Computed properties of Ba2P (R-3m)

This crystal was built from Ba2N (R-3m) by replacing N by P.

How was it computed?
r2SCAN+D3(BJ): meta-GGA DFT (VASP), gave the structure
PBE+D3(BJ): plane-wave DFT (VASP), relaxed for itself
LDA: all-electron DFT (FLEUR), at the r2SCAN+D3(BJ) geometry

Computing times, on virtual CPUs of a shared server
Method | k-points | One run
r2SCAN+D3(BJ) (VASP) | 9×9×9 | not given
r2SCAN+D3(BJ) (GPAW) | 9×9×9 | 11 min on 8 CPUs
PBE+D3(BJ) (VASP) | 9×9×9 | not given
LDA (FLEUR) | 9×9×9 | not given
rSCAN (VASP) | 9×9×9 | not given
One run is the wall time to compute the 3-atom cell from scratch, at fixed geometry with those k-points, plus any analysis of its bands, orbitals and charges, which differs between methods.

The formation energy's elemental references include orthorhombic P. The Fermi velocity is from interpolated bands, which at times puts it 10 to 20% too low. The density of states is a broadened average over interpolated bands, and can be 20% or more from the value at the Fermi level itself.

Where are the atoms?
The crystal is trigonal (R-3m). Its primitive cell in POSCAR format:
Ba2P
1.0
-2.3113 -4.0033 0
-2.3113 4.0033 0
2.3113 -1.3344 -8.0623
P Ba
1 2
Direct
0 0 0
0.2627 0.5254 0.7881
0.7373 0.4746 0.2119

What does the calculation predict?
Formation energy (eV/atom): r2SCAN+D3(BJ) gives −1.020, PBE+D3(BJ) gives −0.838
Volume per atom (Å³): r2SCAN+D3(BJ) gives 49.73, PBE+D3(BJ) gives 47.64
Density of states at E_F (states/eV per atom): r2SCAN+D3(BJ) gives 0.48, PBE+D3(BJ) gives 0.62, LDA gives 0.67
Mean Fermi velocity (10⁵ m/s): r2SCAN+D3(BJ) gives 3.8, PBE+D3(BJ) gives 3.1, LDA gives 2.9

It has no band gap in r2SCAN+D3(BJ), and the states at the Fermi level are mainly Ba d, Ba p and P p. Local-orbital LDA in the program SIESTA disagrees on the volume per atom, giving 43.32 Å³.

What is known of its stability?
At 0 K, local-orbital LDA in the program SIESTA finds no imaginary vibration at the zone centre.